Relaxed structures: GaAlAsBi

A uniaxial stress strained GaAlAsBi along [001]. Positive strain is tensile. Indices refer to the conventional cell of the ordered crystal (Pmm2). On the tetragonal axes of the simpler crystal in which Al and Ga aren't told apart, [001] is of the type <001>. The atoms and the rest of the lattice relaxed, so that the only stress is the imposed one.

GaAlAsBi (Pmm2), -1% uniaxial strain along [001], relaxed in PBE (VASP):
{"group": "Pmm2", "cell": {"a": 4.307, "b": 4.32, "c": 6.047}, "sites": [["Al", "1a", 0, 0, 0.9743], ["As", "1c", 0.5, 0, 0.7524], ["Bi", "1b", 0, 0.5, 0.2489], ["Ga", "1d", 0.5, 0.5, 0.5245]]}

GaAlAsBi (Pmm2), +1% uniaxial strain along [001], relaxed in PBE (VASP):
{"group": "Pmm2", "cell": {"a": 4.281, "b": 4.293, "c": 6.169}, "sites": [["Al", "1a", 0, 0, 0.9746], ["As", "1c", 0.5, 0, 0.7521], ["Bi", "1b", 0, 0.5, 0.2491], ["Ga", "1d", 0.5, 0.5, 0.5242]]}

GaAlAsBi (Pmm2), +2% uniaxial strain along [001], relaxed in PBE (VASP):
{"group": "Pmm2", "cell": {"a": 4.268, "b": 4.281, "c": 6.23}, "sites": [["Al", "1a", 0, 0, 0.9748], ["As", "1c", 0.5, 0, 0.752], ["Bi", "1b", 0, 0.5, 0.2491], ["Ga", "1d", 0.5, 0.5, 0.5241]]}

GaAlAsBi (Pmm2), +2% uniaxial strain along [001], other dimensions held, relaxed in PBE (VASP):
{"group": "Pmm2", "cell": {"a": 4.294, "b": 4.306, "c": 6.23}, "sites": [["Al", "1a", 0, 0, 0.9748], ["As", "1c", 0.5, 0, 0.7521], ["Bi", "1b", 0, 0.5, 0.249], ["Ga", "1d", 0.5, 0.5, 0.524]]}
